Relaxed structures: TaNbSi3C5

Hydrostatic pressure was applied to TaNbSi3C5. The atoms and the lattice relaxed at each pressure.

TaNbSi3C5 (P3m1), relaxed in LDA (GPAW):
{"group": "P3m1", "cell": {"a": 3.154, "c": 13.451}, "sites": [["C", "1a", 0, 0, 0.5619], ["C", "1a", 0, 0, 0.9633], ["C", "1b", "1/3", "2/3", 0.1484], ["C", "1b", "1/3", "2/3", 0.7425], ["C", "1c", "2/3", "1/3", 0.3329], ["Nb", "1a", 0, 0, 0.3993], ["Si", "1b", "1/3", "2/3", 0.0064], ["Si", "1b", "1/3", "2/3", 0.5973], ["Si", "1c", "2/3", "1/3", 0.1921], ["Ta", "1a", 0, 0, 0.8058]]}

TaNbSi3C5 (P3m1), relaxed in mBEEF (VASP):
{"group": "P3m1", "cell": {"a": 3.172, "c": 13.518}, "sites": [["C", "1a", 0, 0, 0.5629], ["C", "1a", 0, 0, 0.9639], ["C", "1b", "1/3", "2/3", 0.1482], ["C", "1b", "1/3", "2/3", 0.7428], ["C", "1c", "2/3", "1/3", 0.3317], ["Nb", "1a", 0, 0, 0.3989], ["Si", "1b", "1/3", "2/3", 0.0069], ["Si", "1b", "1/3", "2/3", 0.5971], ["Si", "1c", "2/3", "1/3", 0.192], ["Ta", "1a", 0, 0, 0.8058]]}

TaNbSi3C5 (P3m1), relaxed in HISS+SOC (our DFT code):
{"group": "P3m1", "cell": {"a": 3.169, "c": 13.475}, "sites": [["C", "1a", 0, 0, 0.563], ["C", "1a", 0, 0, 0.9638], ["C", "1b", "1/3", "2/3", 0.1483], ["C", "1b", "1/3", "2/3", 0.7435], ["C", "1c", "2/3", "1/3", 0.3322], ["Nb", "1a", 0, 0, 0.3981], ["Si", "1b", "1/3", "2/3", 0.0071], ["Si", "1b", "1/3", "2/3", 0.5972], ["Si", "1c", "2/3", "1/3", 0.1918], ["Ta", "1a", 0, 0, 0.8051]]}

TaNbSi3C5 (P3m1), at 1.5 GPa, relaxed in r2SCAN (our DFT code):
{"group": "P3m1", "cell": {"a": 3.178, "c": 13.533}, "sites": [["C", "1a", 0, 0, 0.5632], ["C", "1a", 0, 0, 0.9638], ["C", "1b", "1/3", "2/3", 0.1482], ["C", "1b", "1/3", "2/3", 0.7427], ["C", "1c", "2/3", "1/3", 0.3317], ["Nb", "1a", 0, 0, 0.3988], ["Si", "1b", "1/3", "2/3", 0.0069], ["Si", "1b", "1/3", "2/3", 0.5973], ["Si", "1c", "2/3", "1/3", 0.1919], ["Ta", "1a", 0, 0, 0.8054]]}

TaNbSi3C5 (P3m1), at 1.5 GPa, relaxed in PBEsol (our DFT code):
{"group": "P3m1", "cell": {"a": 3.165, "c": 13.512}, "sites": [["C", "1a", 0, 0, 0.5624], ["C", "1a", 0, 0, 0.9639], ["C", "1b", "1/3", "2/3", 0.1484], ["C", "1b", "1/3", "2/3", 0.7422], ["C", "1c", "2/3", "1/3", 0.3322], ["Nb", "1a", 0, 0, 0.3994], ["Si", "1b", "1/3", "2/3", 0.0066], ["Si", "1b", "1/3", "2/3", 0.5973], ["Si", "1c", "2/3", "1/3", 0.1917], ["Ta", "1a", 0, 0, 0.806]]}

TaNbSi3C5 (P3m1), at 1.5 GPa, relaxed in LDA (GPAW):
{"group": "P3m1", "cell": {"a": 3.147, "c": 13.42}, "sites": [["C", "1a", 0, 0, 0.562], ["C", "1a", 0, 0, 0.9634], ["C", "1b", "1/3", "2/3", 0.1484], ["C", "1b", "1/3", "2/3", 0.7423], ["C", "1c", "2/3", "1/3", 0.3328], ["Nb", "1a", 0, 0, 0.3994], ["Si", "1b", "1/3", "2/3", 0.0064], ["Si", "1b", "1/3", "2/3", 0.5973], ["Si", "1c", "2/3", "1/3", 0.1921], ["Ta", "1a", 0, 0, 0.8059]]}

TaNbSi3C5 (P3m1), at 1.5 GPa, relaxed in r2SCAN+SOC (our DFT code):
{"group": "P3m1", "cell": {"a": 3.177, "c": 13.536}, "sites": [["C", "1a", 0, 0, 0.5631], ["C", "1a", 0, 0, 0.9639], ["C", "1b", "1/3", "2/3", 0.1482], ["C", "1b", "1/3", "2/3", 0.7427], ["C", "1c", "2/3", "1/3", 0.3316], ["Nb", "1a", 0, 0, 0.3988], ["Si", "1b", "1/3", "2/3", 0.0069], ["Si", "1b", "1/3", "2/3", 0.5973], ["Si", "1c", "2/3", "1/3", 0.1919], ["Ta", "1a", 0, 0, 0.8056]]}

TaNbSi3C5 (P3m1), at 1.5 GPa, relaxed in HISS+SOC (our DFT code):
{"group": "P3m1", "cell": {"a": 3.163, "c": 13.443}, "sites": [["C", "1a", 0, 0, 0.5631], ["C", "1a", 0, 0, 0.9638], ["C", "1b", "1/3", "2/3", 0.1483], ["C", "1b", "1/3", "2/3", 0.7434], ["C", "1c", "2/3", "1/3", 0.3321], ["Nb", "1a", 0, 0, 0.3982], ["Si", "1b", "1/3", "2/3", 0.0071], ["Si", "1b", "1/3", "2/3", 0.5972], ["Si", "1c", "2/3", "1/3", 0.1918], ["Ta", "1a", 0, 0, 0.8051]]}

TaNbSi3C5 (P3m1), at 1.5 GPa, relaxed in HSE06 (our DFT code):
{"group": "P3m1", "cell": {"a": 3.173, "c": 13.491}, "sites": [["C", "1a", 0, 0, 0.5631], ["C", "1a", 0, 0, 0.9636], ["C", "1b", "1/3", "2/3", 0.1484], ["C", "1b", "1/3", "2/3", 0.7432], ["C", "1c", "2/3", "1/3", 0.3324], ["Nb", "1a", 0, 0, 0.3986], ["Si", "1b", "1/3", "2/3", 0.0069], ["Si", "1b", "1/3", "2/3", 0.5969], ["Si", "1c", "2/3", "1/3", 0.1918], ["Ta", "1a", 0, 0, 0.8051]]}

TaNbSi3C5 (P3m1), at 3 GPa, relaxed in r2SCAN (our DFT code):
{"group": "P3m1", "cell": {"a": 3.171, "c": 13.5}, "sites": [["C", "1a", 0, 0, 0.5633], ["C", "1a", 0, 0, 0.9639], ["C", "1b", "1/3", "2/3", 0.1482], ["C", "1b", "1/3", "2/3", 0.7425], ["C", "1c", "2/3", "1/3", 0.3316], ["Nb", "1a", 0, 0, 0.3989], ["Si", "1b", "1/3", "2/3", 0.0069], ["Si", "1b", "1/3", "2/3", 0.5973], ["Si", "1c", "2/3", "1/3", 0.1918], ["Ta", "1a", 0, 0, 0.8055]]}

TaNbSi3C5 (P3m1), at 3 GPa, relaxed in PBEsol (our DFT code):
{"group": "P3m1", "cell": {"a": 3.158, "c": 13.48}, "sites": [["C", "1a", 0, 0, 0.5624], ["C", "1a", 0, 0, 0.964], ["C", "1b", "1/3", "2/3", 0.1484], ["C", "1b", "1/3", "2/3", 0.742], ["C", "1c", "2/3", "1/3", 0.3321], ["Nb", "1a", 0, 0, 0.3995], ["Si", "1b", "1/3", "2/3", 0.0066], ["Si", "1b", "1/3", "2/3", 0.5972], ["Si", "1c", "2/3", "1/3", 0.1917], ["Ta", "1a", 0, 0, 0.8061]]}

TaNbSi3C5 (P3m1), at 3 GPa, relaxed in LDA (GPAW):
{"group": "P3m1", "cell": {"a": 3.14, "c": 13.389}, "sites": [["C", "1a", 0, 0, 0.562], ["C", "1a", 0, 0, 0.9635], ["C", "1b", "1/3", "2/3", 0.1484], ["C", "1b", "1/3", "2/3", 0.7422], ["C", "1c", "2/3", "1/3", 0.3327], ["Nb", "1a", 0, 0, 0.3995], ["Si", "1b", "1/3", "2/3", 0.0064], ["Si", "1b", "1/3", "2/3", 0.5972], ["Si", "1c", "2/3", "1/3", 0.192], ["Ta", "1a", 0, 0, 0.8059]]}

TaNbSi3C5 (P3m1), at 3 GPa, relaxed in r2SCAN+SOC (our DFT code):
{"group": "P3m1", "cell": {"a": 3.17, "c": 13.504}, "sites": [["C", "1a", 0, 0, 0.5632], ["C", "1a", 0, 0, 0.9639], ["C", "1b", "1/3", "2/3", 0.1482], ["C", "1b", "1/3", "2/3", 0.7425], ["C", "1c", "2/3", "1/3", 0.3316], ["Nb", "1a", 0, 0, 0.3989], ["Si", "1b", "1/3", "2/3", 0.0069], ["Si", "1b", "1/3", "2/3", 0.5973], ["Si", "1c", "2/3", "1/3", 0.1918], ["Ta", "1a", 0, 0, 0.8056]]}

TaNbSi3C5 (P3m1), at 3 GPa, relaxed in HISS+SOC (our DFT code):
{"group": "P3m1", "cell": {"a": 3.156, "c": 13.412}, "sites": [["C", "1a", 0, 0, 0.5631], ["C", "1a", 0, 0, 0.9639], ["C", "1b", "1/3", "2/3", 0.1483], ["C", "1b", "1/3", "2/3", 0.7432], ["C", "1c", "2/3", "1/3", 0.3321], ["Nb", "1a", 0, 0, 0.3984], ["Si", "1b", "1/3", "2/3", 0.0071], ["Si", "1b", "1/3", "2/3", 0.5971], ["Si", "1c", "2/3", "1/3", 0.1918], ["Ta", "1a", 0, 0, 0.8051]]}

TaNbSi3C5 (P3m1), at 3 GPa, relaxed in HSE06 (our DFT code):
{"group": "P3m1", "cell": {"a": 3.166, "c": 13.459}, "sites": [["C", "1a", 0, 0, 0.5632], ["C", "1a", 0, 0, 0.9637], ["C", "1b", "1/3", "2/3", 0.1484], ["C", "1b", "1/3", "2/3", 0.743], ["C", "1c", "2/3", "1/3", 0.3324], ["Nb", "1a", 0, 0, 0.3987], ["Si", "1b", "1/3", "2/3", 0.0069], ["Si", "1b", "1/3", "2/3", 0.5968], ["Si", "1c", "2/3", "1/3", 0.1918], ["Ta", "1a", 0, 0, 0.8051]]}

TaNbSi3C5 (P3m1), at 4.5 GPa, relaxed in r2SCAN (our DFT code):
{"group": "P3m1", "cell": {"a": 3.164, "c": 13.468}, "sites": [["C", "1a", 0, 0, 0.5634], ["C", "1a", 0, 0, 0.964], ["C", "1b", "1/3", "2/3", 0.1482], ["C", "1b", "1/3", "2/3", 0.7423], ["C", "1c", "2/3", "1/3", 0.3316], ["Nb", "1a", 0, 0, 0.399], ["Si", "1b", "1/3", "2/3", 0.0069], ["Si", "1b", "1/3", "2/3", 0.5972], ["Si", "1c", "2/3", "1/3", 0.1918], ["Ta", "1a", 0, 0, 0.8055]]}

TaNbSi3C5 (P3m1), at 4.5 GPa, relaxed in PBEsol (our DFT code):
{"group": "P3m1", "cell": {"a": 3.151, "c": 13.449}, "sites": [["C", "1a", 0, 0, 0.5625], ["C", "1a", 0, 0, 0.9641], ["C", "1b", "1/3", "2/3", 0.1484], ["C", "1b", "1/3", "2/3", 0.7418], ["C", "1c", "2/3", "1/3", 0.332], ["Nb", "1a", 0, 0, 0.3996], ["Si", "1b", "1/3", "2/3", 0.0066], ["Si", "1b", "1/3", "2/3", 0.5971], ["Si", "1c", "2/3", "1/3", 0.1916], ["Ta", "1a", 0, 0, 0.8062]]}

TaNbSi3C5 (P3m1), at 4.5 GPa, relaxed in LDA (GPAW):
{"group": "P3m1", "cell": {"a": 3.133, "c": 13.36}, "sites": [["C", "1a", 0, 0, 0.5621], ["C", "1a", 0, 0, 0.9636], ["C", "1b", "1/3", "2/3", 0.1484], ["C", "1b", "1/3", "2/3", 0.742], ["C", "1c", "2/3", "1/3", 0.3327], ["Nb", "1a", 0, 0, 0.3996], ["Si", "1b", "1/3", "2/3", 0.0064], ["Si", "1b", "1/3", "2/3", 0.5972], ["Si", "1c", "2/3", "1/3", 0.192], ["Ta", "1a", 0, 0, 0.806]]}

TaNbSi3C5 (P3m1), at 4.5 GPa, relaxed in r2SCAN+SOC (our DFT code):
{"group": "P3m1", "cell": {"a": 3.163, "c": 13.473}, "sites": [["C", "1a", 0, 0, 0.5633], ["C", "1a", 0, 0, 0.964], ["C", "1b", "1/3", "2/3", 0.1482], ["C", "1b", "1/3", "2/3", 0.7423], ["C", "1c", "2/3", "1/3", 0.3315], ["Nb", "1a", 0, 0, 0.3991], ["Si", "1b", "1/3", "2/3", 0.0069], ["Si", "1b", "1/3", "2/3", 0.5972], ["Si", "1c", "2/3", "1/3", 0.1918], ["Ta", "1a", 0, 0, 0.8057]]}

TaNbSi3C5 (P3m1), at 4.5 GPa, relaxed in HISS+SOC (our DFT code):
{"group": "P3m1", "cell": {"a": 3.15, "c": 13.382}, "sites": [["C", "1a", 0, 0, 0.5632], ["C", "1a", 0, 0, 0.9639], ["C", "1b", "1/3", "2/3", 0.1483], ["C", "1b", "1/3", "2/3", 0.743], ["C", "1c", "2/3", "1/3", 0.3321], ["Nb", "1a", 0, 0, 0.3985], ["Si", "1b", "1/3", "2/3", 0.0071], ["Si", "1b", "1/3", "2/3", 0.5971], ["Si", "1c", "2/3", "1/3", 0.1918], ["Ta", "1a", 0, 0, 0.8051]]}

TaNbSi3C5 (P3m1), at 4.5 GPa, relaxed in HSE06 (our DFT code):
{"group": "P3m1", "cell": {"a": 3.16, "c": 13.426}, "sites": [["C", "1a", 0, 0, 0.5633], ["C", "1a", 0, 0, 0.9638], ["C", "1b", "1/3", "2/3", 0.1484], ["C", "1b", "1/3", "2/3", 0.7428], ["C", "1c", "2/3", "1/3", 0.3323], ["Nb", "1a", 0, 0, 0.3988], ["Si", "1b", "1/3", "2/3", 0.0068], ["Si", "1b", "1/3", "2/3", 0.5968], ["Si", "1c", "2/3", "1/3", 0.1918], ["Ta", "1a", 0, 0, 0.8051]]}

TaNbSi3C5 (P3m1), at 6 GPa, relaxed in r2SCAN (our DFT code):
{"group": "P3m1", "cell": {"a": 3.157, "c": 13.438}, "sites": [["C", "1a", 0, 0, 0.5634], ["C", "1a", 0, 0, 0.9641], ["C", "1b", "1/3", "2/3", 0.1482], ["C", "1b", "1/3", "2/3", 0.7422], ["C", "1c", "2/3", "1/3", 0.3316], ["Nb", "1a", 0, 0, 0.3992], ["Si", "1b", "1/3", "2/3", 0.0069], ["Si", "1b", "1/3", "2/3", 0.5972], ["Si", "1c", "2/3", "1/3", 0.1918], ["Ta", "1a", 0, 0, 0.8056]]}

TaNbSi3C5 (P3m1), at 6 GPa, relaxed in PBEsol (our DFT code):
{"group": "P3m1", "cell": {"a": 3.144, "c": 13.419}, "sites": [["C", "1a", 0, 0, 0.5626], ["C", "1a", 0, 0, 0.9642], ["C", "1b", "1/3", "2/3", 0.1484], ["C", "1b", "1/3", "2/3", 0.7417], ["C", "1c", "2/3", "1/3", 0.3319], ["Nb", "1a", 0, 0, 0.3997], ["Si", "1b", "1/3", "2/3", 0.0066], ["Si", "1b", "1/3", "2/3", 0.5971], ["Si", "1c", "2/3", "1/3", 0.1916], ["Ta", "1a", 0, 0, 0.8062]]}

TaNbSi3C5 (P3m1), at 6 GPa, relaxed in LDA (GPAW):
{"group": "P3m1", "cell": {"a": 3.126, "c": 13.331}, "sites": [["C", "1a", 0, 0, 0.5621], ["C", "1a", 0, 0, 0.9637], ["C", "1b", "1/3", "2/3", 0.1484], ["C", "1b", "1/3", "2/3", 0.7418], ["C", "1c", "2/3", "1/3", 0.3326], ["Nb", "1a", 0, 0, 0.3997], ["Si", "1b", "1/3", "2/3", 0.0065], ["Si", "1b", "1/3", "2/3", 0.5971], ["Si", "1c", "2/3", "1/3", 0.192], ["Ta", "1a", 0, 0, 0.806]]}

TaNbSi3C5 (P3m1), at 6 GPa, relaxed in r2SCAN+SOC (our DFT code):
{"group": "P3m1", "cell": {"a": 3.156, "c": 13.443}, "sites": [["C", "1a", 0, 0, 0.5633], ["C", "1a", 0, 0, 0.9641], ["C", "1b", "1/3", "2/3", 0.1482], ["C", "1b", "1/3", "2/3", 0.7421], ["C", "1c", "2/3", "1/3", 0.3315], ["Nb", "1a", 0, 0, 0.3992], ["Si", "1b", "1/3", "2/3", 0.0069], ["Si", "1b", "1/3", "2/3", 0.5972], ["Si", "1c", "2/3", "1/3", 0.1918], ["Ta", "1a", 0, 0, 0.8057]]}

TaNbSi3C5 (P3m1), at 6 GPa, relaxed in mBEEF (VASP):
{"group": "P3m1", "cell": {"a": 3.144, "c": 13.393}, "sites": [["C", "1a", 0, 0, 0.5631], ["C", "1a", 0, 0, 0.9642], ["C", "1b", "1/3", "2/3", 0.1483], ["C", "1b", "1/3", "2/3", 0.742], ["C", "1c", "2/3", "1/3", 0.3315], ["Nb", "1a", 0, 0, 0.3994], ["Si", "1b", "1/3", "2/3", 0.0069], ["Si", "1b", "1/3", "2/3", 0.5969], ["Si", "1c", "2/3", "1/3", 0.1918], ["Ta", "1a", 0, 0, 0.806]]}

TaNbSi3C5 (P3m1), at 6 GPa, relaxed in HISS+SOC (our DFT code):
{"group": "P3m1", "cell": {"a": 3.144, "c": 13.353}, "sites": [["C", "1a", 0, 0, 0.5633], ["C", "1a", 0, 0, 0.964], ["C", "1b", "1/3", "2/3", 0.1483], ["C", "1b", "1/3", "2/3", 0.7429], ["C", "1c", "2/3", "1/3", 0.332], ["Nb", "1a", 0, 0, 0.3986], ["Si", "1b", "1/3", "2/3", 0.0071], ["Si", "1b", "1/3", "2/3", 0.597], ["Si", "1c", "2/3", "1/3", 0.1917], ["Ta", "1a", 0, 0, 0.8051]]}

TaNbSi3C5 (P3m1), at 6 GPa, relaxed in HSE06 (our DFT code):
{"group": "P3m1", "cell": {"a": 3.153, "c": 13.395}, "sites": [["C", "1a", 0, 0, 0.5634], ["C", "1a", 0, 0, 0.9638], ["C", "1b", "1/3", "2/3", 0.1484], ["C", "1b", "1/3", "2/3", 0.7427], ["C", "1c", "2/3", "1/3", 0.3323], ["Nb", "1a", 0, 0, 0.399], ["Si", "1b", "1/3", "2/3", 0.0068], ["Si", "1b", "1/3", "2/3", 0.5967], ["Si", "1c", "2/3", "1/3", 0.1917], ["Ta", "1a", 0, 0, 0.8051]]}
